Computed properties of NbSeSI2 (P-1)

The starting structure is a calculated one, made by putting other elements into a structure from the Materials Project or the Crystallography Open Database and relaxing it with the learned potential PET-OMat.

How was it computed?
Structure relaxed by HSE06+D3 in the program VASP. Also run on that structure: OFR2 (VASP). Relaxed separately: r2SCAN+D3(BJ) (our DFT code).

Computing times, on virtual CPUs of a shared AMD EPYC server
Method | k-points | One run
HSE06+D3 (VASP) | 3×3×3 | not given
r2SCAN+D3(BJ) (our DFT code) | 5×4×4 | 2.5 min on 1 CPU
OFR2 (VASP) | 5×4×4 | not given
r2SCAN+rVV10 (VASP) | 5×4×4 | not given
mTASK (VASP) | 5×4×4 | not given
One run is the wall time to compute the 10-atom cell from scratch, at fixed geometry with those k-points, plus any analysis of its bands, orbitals and charges, which differs between methods. Semilocal runs correct the energies, forces and stresses of HSE06+D3 (VASP) for a coarse k-mesh, and a single run's time leaves them out.

Spin-orbit coupling is left out of the properties listed below, though the crystal holds I. The formation energy's elemental references include the I2 molecule and the S8 molecule. HSE06+D3 (VASP): In tests on layered crystals, this functional mostly had a layer's own lattice within 1%, but put the layers 2 to 3% too far apart. OFR2 is an orbital-free form of r2SCAN, made for metals, which takes the density's Laplacian in place of the kinetic energy density. OFR2 typically makes a semiconductor's gap 1.0 eV too narrow. The HSE06+D3 k-mesh is coarse, which can put its gap about 0.05 eV off.

Where are the atoms?
The crystal is triclinic (P-1). Its primitive cell in extended XYZ format, in Å:
10
Lattice="6.8891 -0.0241 -0.0603 -3.2364 6.0988 0.0036 -3.1269 -1.7194 7.1565" pbc="T T T"
S -3.802 2.905 6.347
S 4.327 1.45 0.753
Se -1.714 2.89 2.18
Se 2.239 1.465 4.92
Nb -0.395 2.316 0
Nb 0.921 2.039 7.1
I 0.756 0.117 1.625
I -0.23 4.238 5.474
I -1.074 0.595 5.491
I 1.6 3.76 1.609

What does the calculation predict?
Property | HSE06+D3 | r2SCAN+D3(BJ) | OFR2
Band gap (eV) | 2.21 | 1.49 | 1.41
Formation energy (eV/atom) | n/a | −0.886 | n/a
Volume per atom (Å³) | 29.87 | 29.63 | n/a
Harmonic-mean electron mass (m_e) | n/a | 1.189 | 1.261
Harmonic-mean hole mass (m_e) | n/a | 1.46 | 1.54

In HSE06+D3 the gap is indirect.

What is known of its stability?
At 0 K, rVV10 in our DFT code finds no imaginary vibration at the zone centre.